Relaxed structures: InAlO3

Biaxial strain was applied to InAlO3 in the (11-20) plane. Positive strain is tensile. Indices refer to the conventional cell of the ordered crystal (R3m). The atoms and the rest of the lattice relaxed, so that the only stress is the imposed one.

InAlO3 (R3m), relaxed in AM05 (SIESTA):
{"group": "R3m", "cell": {"a": 3.267, "c": 18.019}, "sites": [["Al", "3a", 0, 0, 0.3061], ["In", "3a", 0, 0, 0.807], ["O", "3a", 0, 0, 0.2006], ["O", "3a", 0, 0, 0.4113], ["O", "3a", 0, 0, 0.972]]}

InAlO3 (R3m), -1% biaxial strain in the (11-20) plane, relaxed in PBEsol (VASP):
{"group": "Cm", "cell": {"a": 5.566, "b": 3.278, "c": 6.211, "beta": 107.38}, "sites": [["Al", "2a", 0.1951, 0.5, 0.0815], ["In", "2a", 0.1915, 0, 0.5788], ["O", "2a", 0.0316, 0, 0.0843], ["O", "2a", 0.0882, 0.5, 0.7659], ["O", "2a", 0.2965, 0.5, 0.3985]]}

InAlO3 (R3m), -1% biaxial strain in the (11-20) plane, relaxed in r2SCAN+rVV10 (VASP):
{"group": "Cm", "cell": {"a": 5.549, "b": 3.268, "c": 6.192, "beta": 107.38}, "sites": [["Al", "2a", 0.1951, 0.5, 0.0814], ["In", "2a", 0.1915, 0, 0.5787], ["O", "2a", 0.0316, 0, 0.0844], ["O", "2a", 0.0885, 0.5, 0.7666], ["O", "2a", 0.2963, 0.5, 0.3978]]}

InAlO3 (R3m), -1% biaxial strain in the (11-20) plane, relaxed in AM05 (SIESTA):
{"group": "Cm", "cell": {"a": 5.602, "b": 3.299, "c": 6.233, "beta": 107.43}, "sites": [["Al", "2a", 0.1953, 0.5, 0.0817], ["In", "2a", 0.1915, 0, 0.5787], ["O", "2a", 0.0316, 0, 0.0843], ["O", "2a", 0.0881, 0.5, 0.7655], ["O", "2a", 0.2965, 0.5, 0.3987]]}

InAlO3 (R3m), -2% biaxial strain in the (11-20) plane, relaxed in PBEsol (VASP) (doubtful):
{"group": "Cm", "cell": {"a": 5.51, "b": 3.314, "c": 6.149, "beta": 107.38}, "sites": [["Al", "2a", 0.1967, 0.5, 0.0815], ["In", "2a", 0.1898, 0, 0.5786], ["O", "2a", 0.0357, 0, 0.0845], ["O", "2a", 0.0876, 0.5, 0.7653], ["O", "2a", 0.2933, 0.5, 0.3991]]}

InAlO3 (R3m), -2% biaxial strain in the (11-20) plane, relaxed in r2SCAN+rVV10 (VASP):
{"group": "Cm", "cell": {"a": 5.493, "b": 3.303, "c": 6.129, "beta": 107.38}, "sites": [["Al", "2a", 0.1966, 0.5, 0.0815], ["In", "2a", 0.1898, 0, 0.5784], ["O", "2a", 0.0356, 0, 0.0847], ["O", "2a", 0.0879, 0.5, 0.766], ["O", "2a", 0.2931, 0.5, 0.3984]]}

InAlO3 (R3m), -2% biaxial strain in the (11-20) plane, relaxed in AM05 (SIESTA):
{"group": "Cm", "cell": {"a": 5.545, "b": 3.334, "c": 6.17, "beta": 107.43}, "sites": [["Al", "2a", 0.1969, 0.5, 0.0818], ["In", "2a", 0.1898, 0, 0.5786], ["O", "2a", 0.0357, 0, 0.0844], ["O", "2a", 0.0876, 0.5, 0.7649], ["O", "2a", 0.293, 0.5, 0.3993]]}

InAlO3 (R3m), -3% biaxial strain in the (11-20) plane, relaxed in PBEsol (VASP) (doubtful):
{"group": "Cm", "cell": {"a": 5.454, "b": 3.352, "c": 6.086, "beta": 107.38}, "sites": [["Al", "2a", 0.1985, 0.5, 0.0815], ["In", "2a", 0.1878, 0, 0.5782], ["O", "2a", 0.0402, 0, 0.0849], ["O", "2a", 0.0869, 0.5, 0.7647], ["O", "2a", 0.2896, 0.5, 0.3997]]}

InAlO3 (R3m), -3% biaxial strain in the (11-20) plane, relaxed in r2SCAN+rVV10 (VASP):
{"group": "Cm", "cell": {"a": 5.437, "b": 3.342, "c": 6.067, "beta": 107.38}, "sites": [["Al", "2a", 0.1985, 0.5, 0.0815], ["In", "2a", 0.1878, 0, 0.5781], ["O", "2a", 0.0402, 0, 0.085], ["O", "2a", 0.0871, 0.5, 0.7654], ["O", "2a", 0.2894, 0.5, 0.399]]}

InAlO3 (R3m), -3% biaxial strain in the (11-20) plane, relaxed in AM05 (SIESTA):
{"group": "Cm", "cell": {"a": 5.489, "b": 3.372, "c": 6.107, "beta": 107.43}, "sites": [["Al", "2a", 0.1989, 0.5, 0.0818], ["In", "2a", 0.1876, 0, 0.5782], ["O", "2a", 0.0404, 0, 0.0847], ["O", "2a", 0.0869, 0.5, 0.7643], ["O", "2a", 0.2892, 0.5, 0.4]]}

InAlO3 (R3m), -3% biaxial strain in the (11-20) plane, other dimensions held, relaxed in PBEsol (VASP):
{"group": "Cm", "cell": {"a": 5.454, "b": 3.246, "c": 6.086, "beta": 107.38}, "sites": [["Al", "2a", 0.1959, 0.5, 0.0816], ["In", "2a", 0.1906, 0, 0.5791], ["O", "2a", 0.0339, 0, 0.084], ["O", "2a", 0.0885, 0.5, 0.7662], ["O", "2a", 0.2941, 0.5, 0.3982]]}

InAlO3 (R3m), -3% biaxial strain in the (11-20) plane, other dimensions held, relaxed in r2SCAN+rVV10 (VASP):
{"group": "Cm", "cell": {"a": 5.437, "b": 3.236, "c": 6.067, "beta": 107.38}, "sites": [["Al", "2a", 0.1958, 0.5, 0.0816], ["In", "2a", 0.1906, 0, 0.5789], ["O", "2a", 0.0338, 0, 0.0842], ["O", "2a", 0.0887, 0.5, 0.7668], ["O", "2a", 0.294, 0.5, 0.3975]]}

InAlO3 (R3m), -3% biaxial strain in the (11-20) plane, other dimensions held, relaxed in AM05 (SIESTA):
{"group": "Cm", "cell": {"a": 5.489, "b": 3.267, "c": 6.107, "beta": 107.43}, "sites": [["Al", "2a", 0.1962, 0.5, 0.0818], ["In", "2a", 0.1904, 0, 0.5792], ["O", "2a", 0.034, 0, 0.0838], ["O", "2a", 0.0885, 0.5, 0.7658], ["O", "2a", 0.294, 0.5, 0.3984]]}
